Relaxed structures: SrAg2GeS2Se2

The S and Se atoms of SrAg2GeS2Se2 were arranged in different patterns on the sites that they share. All patterns used one cell of 16 atoms with 8 of these sites, and the atoms and the lattice relaxed.

SrAg2GeS2Se2 (C2), relaxed in HSE06 (VASP):
{"group": "C2", "cell": {"a": 10.525, "b": 6.937, "c": 7.21, "beta": 131.95}, "sites": [["Ag", "4c", 0.2031, 0.9963, 0.6862], ["Ge", "2b", 0, 0.4917, 0.5], ["S", "4c", 0.1685, 0.3108, 0.4897], ["Se", "4c", 0.1659, 0.6913, 0.8557], ["Sr", "2a", 0, 0.997, 0]]}

SrAg2GeS2Se2 (C2), relaxed in PBEsol (GPAW):
{"group": "C2", "cell": {"a": 10.365, "b": 6.873, "c": 6.961, "beta": 131.42}, "sites": [["Ag", "4c", 0.1902, 0.9937, 0.6716], ["Ge", "2b", 0, 0.4907, 0.5], ["S", "4c", 0.1697, 0.3062, 0.4822], ["Se", "4c", 0.167, 0.6934, 0.8672], ["Sr", "2a", 0, 0.0081, 0]]}

SrAg2GeS2Se2 (P1), P1 order with 56% unlike pairs, relaxed in PBEsol (GPAW):
16
Lattice="0.0244 6.8743 -0.0212 -4.65 -0.0337 5.1766 5.7981 0.0045 5.1883" pbc="T T T"
Ag 1.716 3.399 1.603
S -0.445 2.071 2.395
Se 1.033 5.527 2.821
Ag -1.305 0.046 3.51
Ag 3.96 3.375 3.548
Se -2.199 4.712 4.449
S 3.055 1.256 4.466
Sr 0.656 3.319 5.156
Sr 5.751 6.799 5.215
Se -1.774 1.27 5.898
S 3.409 4.646 5.869
Ag 2.343 6.68 6.705
Ge 3.528 3.359 7.699
S 0.15 5.438 7.715
Ge -1.638 6.78 7.811
Se 1.609 1.975 7.882

SrAg2GeS2Se2 (P1), P1 order with 56% unlike pairs, relaxed in r2SCAN (VASP):
16
Lattice="0.0322 6.9364 -0.0158 -4.7519 -0.0345 5.3001 5.8427 0.0152 5.2381" pbc="T T T"
Ag 1.752 3.425 1.608
S -0.505 2.11 2.468
Se 1.072 5.579 2.834
Ag -1.314 0.034 3.591
Ag 4.017 3.411 3.605
S 3.061 1.261 4.482
Se -2.265 4.747 4.504
Sr 0.62 3.358 5.234
Sr 5.806 6.884 5.262
Se -1.851 1.257 6.047
S 3.401 4.681 5.996
Ag 2.335 6.754 6.819
Ge 3.521 3.402 7.816
S 0.062 5.519 7.879
Se 1.609 2.021 7.989
Ge -1.716 6.848 7.971

SrAg2GeS2Se2 (P1), P1 order with 50% unlike pairs, relaxed in HSE06 (VASP):
16
Lattice="0.0013 6.9385 0.0115 -4.7871 0.0078 5.33 5.8596 0.0098 5.2439" pbc="T T T"
Se -0.472 2.135 2.432
Ge 2.949 6.857 2.708
S 1.132 5.581 2.8
Ag 4.05 3.376 3.718
Ag -1.019 6.919 3.768
S 3.018 1.216 4.494
Se -2.323 4.798 4.515
Sr 0.587 3.445 5.247
Sr 5.785 6.823 5.279
S 3.319 4.723 6.045
Se -1.917 1.262 6.09
Ag 2.183 6.796 6.83
Ag -2.976 3.515 6.883
Ge 3.436 3.439 7.849
S -0.053 5.546 7.948
Se 1.54 2.065 8.011

SrAg2GeS2Se2 (P1), P1 order with 50% unlike pairs, relaxed in PBEsol (GPAW):
16
Lattice="0.0002 6.8723 0.0061 -4.6665 0.0046 5.1787 5.7983 0.0048 5.1728" pbc="T T T"
Se -0.382 2.113 2.343
Ge 2.919 6.793 2.658
S 1.089 5.499 2.773
Ag -1.076 6.845 3.526
Ag 3.933 3.354 3.649
Se -2.273 4.782 4.44
S 2.994 1.22 4.474
Sr 0.607 3.44 5.15
Sr 5.707 6.723 5.205
Se -1.84 1.256 5.874
S 3.322 4.697 5.892
Ag -2.777 3.482 6.77
Ag 2.309 6.726 6.802
Ge 3.432 3.384 7.707
S 0.045 5.445 7.729
Se 1.512 2.018 7.875

SrAg2GeS2Se2 (P1), P1 order with 50% unlike pairs, relaxed in r2SCAN (VASP):
16
Lattice="0.0001 6.9351 0.0082 -4.7611 0.0062 5.295 5.8504 0.0063 5.23" pbc="T T T"
Se -0.45 2.131 2.41
Ge 2.942 6.851 2.692
S 1.117 5.571 2.79
Ag -1.141 6.907 3.621
Ag 3.992 3.38 3.68
S 3.015 1.218 4.49
Se -2.319 4.794 4.507
Sr 0.591 3.461 5.232
Sr 5.776 6.805 5.259
Se -1.89 1.267 6.037
S 3.332 4.724 6.014
Ag -2.881 3.502 6.917
Ag 2.298 6.801 6.873
Ge 3.44 3.427 7.82
S -0.03 5.526 7.885
Se 1.535 2.055 7.988

SrAg2GeS2Se2 (P21212), relaxed in PBEsol (GPAW):
{"group": "P2_12_12", "cell": {"a": 6.867, "b": 6.958, "c": 7.821}, "sites": [["Ag", "2a", 0, 0, 0.0684], ["Ag", "2a", 0, 0, 0.4451], ["Ge", "2b", 0, 0.5, 0.7348], ["S", "4c", 0.1938, 0.3153, 0.5731], ["Se", "4c", 0.1919, 0.7021, 0.9101], ["Sr", "2b", 0, 0.5, 0.2586]]}

SrAg2GeS2Se2 (P21212), relaxed in r2SCAN (VASP):
{"group": "P2_12_12", "cell": {"a": 6.926, "b": 7.125, "c": 7.878}, "sites": [["Ag", "2a", 0, 0, 0.0639], ["Ag", "2a", 0, 0, 0.4447], ["Ge", "2b", 0, 0.5, 0.7345], ["S", "4c", 0.1915, 0.3213, 0.575], ["Se", "4c", 0.19, 0.697, 0.9079], ["Sr", "2b", 0, 0.5, 0.2567]]}
